Relaxed structures: Rb2CrF5

One point defect at a time was put into Rb2CrF5: F vacancy (5-fold site); Cr vacancy; F interstitial. The perfect cell has 32 atoms. Its lattice was held, and the atoms relaxed.

Rb2CrF5 (P4/mmm), spin-polarized, relaxed in r2SCAN:
{"group": "P4/mmm", "cell": {"a": 6.221, "c": 3.874}, "sites": [["Cr", "1a", 0, 0, 0], ["F", "1b", 0, 0, 0.5], ["F", "4j", 0.2155, 0.2155, 0], ["Rb", "2e", 0, 0.5, 0.5]]}

Rb2CrF5 (P4/mmm), spin-polarized, relaxed in PBEsol:
{"group": "P4/mmm", "cell": {"a": 6.202, "c": 3.856}, "sites": [["Cr", "1a", 0, 0, 0], ["F", "1b", 0, 0, 0.5], ["F", "4j", 0.2158, 0.2158, 0], ["Rb", "2e", 0, 0.5, 0.5]]}

Rb2CrF5 (P4/mmm), spin-polarized, relaxed in r2SCAN+rVV10:
{"group": "P4/mmm", "cell": {"a": 6.137, "c": 3.861}, "sites": [["Cr", "1a", 0, 0, 0], ["F", "1b", 0, 0, 0.5], ["F", "4j", 0.2181, 0.2181, 0], ["Rb", "2e", 0, 0.5, 0.5]]}

A neutral F vacancy (5-fold site) in Rb2CrF5 (P4/mmm), 32-atom cell, spin-polarized, relaxed in r2SCAN:
31
Lattice="0 0 -7.7476 6.2212 6.2212 0 6.2212 -6.2212 0" pbc="T T T"
Rb 6.131 -3.086 -5.769
Rb 3.135 -0.09 -5.769
F 6.205 -0.016 -5.811
Rb 9.365 -0.037 -5.84
F 0.071 0.071 -5.792
Rb 6.185 3.143 -5.84
F 4.902 -4.85 -3.874
F 1.371 -1.32 -3.874
F 4.877 -1.344 -3.874
F 7.557 -1.343 -3.874
Cr 0.038 0.038 -3.874
Cr 6.229 0.008 -3.874
F 4.878 1.336 -3.874
F 7.561 1.34 -3.874
F 1.382 1.382 -3.874
F 4.916 4.916 -3.874
Rb 6.131 -3.086 -1.979
Rb 3.135 -0.09 -1.979
F 0.071 0.071 -1.956
F 6.205 -0.016 -1.937
Rb 9.365 -0.037 -1.908
Rb 6.185 3.143 -1.908
F 4.93 -4.789 0
F 4.857 -1.364 0
F 7.52 -1.385 0
F 1.432 -1.291 0
Cr 0.007 0.007 0
Cr 6.2 -0.021 0
F 4.836 1.299 0
F 7.537 1.316 0
F 4.753 4.753 0

A neutral F vacancy (5-fold site) in Rb2CrF5 (P4/mmm), 32-atom cell, spin-polarized, relaxed in PBEsol:
31
Lattice="0 0 -7.7112 6.2015 6.2015 0 6.2015 -6.2015 0" pbc="T T T"
F 6.184 -0.018 -5.783
Rb 9.335 -0.043 -5.811
F 0.078 0.078 -5.769
Rb 6.159 3.134 -5.811
Rb 6.113 -3.076 -5.741
Rb 3.125 -0.089 -5.741
F 4.888 -4.828 -3.856
F 1.373 -1.313 -3.856
F 4.857 -1.345 -3.856
F 7.534 -1.342 -3.856
Cr 0.043 0.043 -3.856
Cr 6.207 0.005 -3.856
F 4.86 1.333 -3.856
F 7.537 1.335 -3.856
F 1.385 1.385 -3.856
F 4.903 4.903 -3.856
Rb 6.113 -3.076 -1.97
Rb 3.125 -0.089 -1.97
F 6.184 -0.018 -1.928
Rb 9.335 -0.043 -1.9
F 0.078 0.078 -1.942
Rb 6.159 3.134 -1.9
F 4.918 -4.777 0
F 4.837 -1.364 0
F 7.497 -1.385 0
F 1.424 -1.284 0
Cr 0.004 0.004 0
Cr 6.178 -0.023 0
F 4.817 1.295 0
F 7.513 1.312 0
F 4.736 4.736 0

A neutral F vacancy (5-fold site) in Rb2CrF5 (P4/mmm), 32-atom cell, spin-polarized, relaxed in r2SCAN+rVV10:
31
Lattice="0 0 -7.7228 6.137 6.137 0 6.137 -6.137 0" pbc="T T T"
Rb 6.057 -3.047 -5.753
Rb 3.09 -0.08 -5.753
F 6.125 -0.012 -5.792
Rb 9.236 -0.03 -5.82
F 0.066 0.066 -5.774
Rb 6.107 3.099 -5.82
F 4.815 -4.773 -3.861
F 1.364 -1.322 -3.861
F 4.798 -1.339 -3.861
F 7.473 -1.338 -3.861
Cr 0.033 0.033 -3.861
Cr 6.147 0.01 -3.861
F 4.799 1.336 -3.861
F 7.478 1.341 -3.861
F 1.376 1.376 -3.861
F 4.83 4.83 -3.861
Rb 6.057 -3.047 -1.97
Rb 3.09 -0.08 -1.97
F 6.125 -0.012 -1.931
Rb 9.236 -0.03 -1.903
F 0.066 0.066 -1.949
Rb 6.107 3.099 -1.903
F 4.842 -4.714 0
F 4.778 -1.36 0
F 7.436 -1.381 0
F 1.423 -1.295 0
Cr 0.006 0.006 0
Cr 6.118 -0.019 0
F 4.756 1.299 0
F 7.453 1.316 0
F 4.677 4.677 0

A neutral Cr vacancy in Rb2CrF5 (P4/mmm), 32-atom cell, spin-polarized, relaxed in r2SCAN:
{"group": "P2/m", "cell": {"a": 7.748, "b": 8.798, "c": 8.798, "beta": 90.0}, "sites": [["Cr", "1b", 0, 0.5, 0], ["Cr", "1c", 0, 0, 0.5], ["Cr", "1e", 0.5, 0.5, 0], ["F", "2i", 0, 0.2946, 0], ["F", "2j", 0.5, 0.295, 0], ["F", "2k", 0, 0.2071, 0.5], ["F", "2l", 0.5, 0.2802, 0.5], ["F", "2m", 0.0005, 0, 0.7121], ["F", "2m", 0.2311, 0, 0.4998], ["F", "2m", 0.4992, 0, 0.7864], ["F", "2n", 0.0106, 0.5, 0.2053], ["F", "2n", 0.2501, 0.5, 0.9884], ["F", "2n", 0.4904, 0.5, 0.2047], ["Rb", "4o", 0.2749, 0.2288, 0.2668], ["Rb", "4o", 0.2758, 0.2298, 0.7328]]}

A neutral Cr vacancy in Rb2CrF5 (P4/mmm), 32-atom cell, spin-polarized, relaxed in PBEsol:
{"group": "P2/m", "cell": {"a": 7.711, "b": 8.77, "c": 8.77, "beta": 90.0}, "sites": [["Cr", "1b", 0, 0.5, 0], ["Cr", "1c", 0, 0, 0.5], ["Cr", "1e", 0.5, 0.5, 0], ["F", "2i", 0, 0.2945, 0], ["F", "2j", 0.5, 0.2947, 0], ["F", "2k", 0, 0.2089, 0.5], ["F", "2l", 0.5, 0.2803, 0.5], ["F", "2m", 0.0008, 0, 0.7097], ["F", "2m", 0.231, 0, 0.4997], ["F", "2m", 0.4994, 0, 0.7823], ["F", "2n", 0.0223, 0.5, 0.2044], ["F", "2n", 0.2501, 0.5, 0.9756], ["F", "2n", 0.4801, 0.5, 0.2044], ["Rb", "4o", 0.2778, 0.2282, 0.2699], ["Rb", "4o", 0.2805, 0.2292, 0.7297]]}

A neutral Cr vacancy in Rb2CrF5 (P4/mmm), 32-atom cell, spin-polarized, relaxed in r2SCAN+rVV10:
{"group": "P2/m", "cell": {"a": 7.723, "b": 8.679, "c": 8.679, "beta": 90.0}, "sites": [["Cr", "1b", 0, 0.5, 0], ["Cr", "1c", 0, 0, 0.5], ["Cr", "1e", 0.5, 0.5, 0], ["F", "2i", 0, 0.2914, 0], ["F", "2j", 0.5, 0.2923, 0], ["F", "2k", 0, 0.2098, 0.5], ["F", "2l", 0.5, 0.2816, 0.5], ["F", "2m", 0.0003, 0, 0.7148], ["F", "2m", 0.2318, 0, 0.4999], ["F", "2m", 0.499, 0, 0.7881], ["F", "2n", 0.0064, 0.5, 0.2087], ["F", "2n", 0.2503, 0.5, 0.993], ["F", "2n", 0.4944, 0.5, 0.2076], ["Rb", "4o", 0.2736, 0.2305, 0.2651], ["Rb", "4o", 0.2739, 0.2316, 0.7343]]}

A neutral F interstitial in Rb2CrF5 (P4/mmm), 32-atom cell, spin-polarized, relaxed in r2SCAN:
{"group": "P4/mmm", "cell": {"a": 8.798, "c": 7.748}, "sites": [["Cr", "4i", 0, 0.5, 0.2486], ["F", "1b", 0, 0, 0.5], ["F", "2e", 0, 0.5, 0.5], ["F", "2f", 0, 0.5, 0], ["F", "8s", 0, 0.2888, 0.2402], ["F", "8t", 0.2114, 0.5, 0.2476], ["Rb", "4j", 0.252, 0.252, 0], ["Rb", "4k", 0.2174, 0.2174, 0.5]]}

A neutral F interstitial in Rb2CrF5 (P4/mmm), 32-atom cell, spin-polarized, relaxed in PBEsol:
{"group": "P4/mmm", "cell": {"a": 8.77, "c": 7.711}, "sites": [["Cr", "4i", 0, 0.5, 0.2484], ["F", "1b", 0, 0, 0.5], ["F", "2e", 0, 0.5, 0.5], ["F", "2f", 0, 0.5, 0], ["F", "8s", 0, 0.2883, 0.2399], ["F", "8t", 0.2117, 0.5, 0.247], ["Rb", "4j", 0.2525, 0.2525, 0], ["Rb", "4k", 0.2157, 0.2157, 0.5]]}

A neutral F interstitial in Rb2CrF5 (P4/mmm), 32-atom cell, spin-polarized, relaxed in r2SCAN+rVV10:
{"group": "P4/mmm", "cell": {"a": 8.679, "c": 7.723}, "sites": [["Cr", "4i", 0, 0.5, 0.2487], ["F", "1b", 0, 0, 0.5], ["F", "2e", 0, 0.5, 0.5], ["F", "2f", 0, 0.5, 0], ["F", "8s", 0, 0.2862, 0.24], ["F", "8t", 0.2142, 0.5, 0.2485], ["Rb", "4j", 0.2518, 0.2518, 0], ["Rb", "4k", 0.2204, 0.2204, 0.5]]}
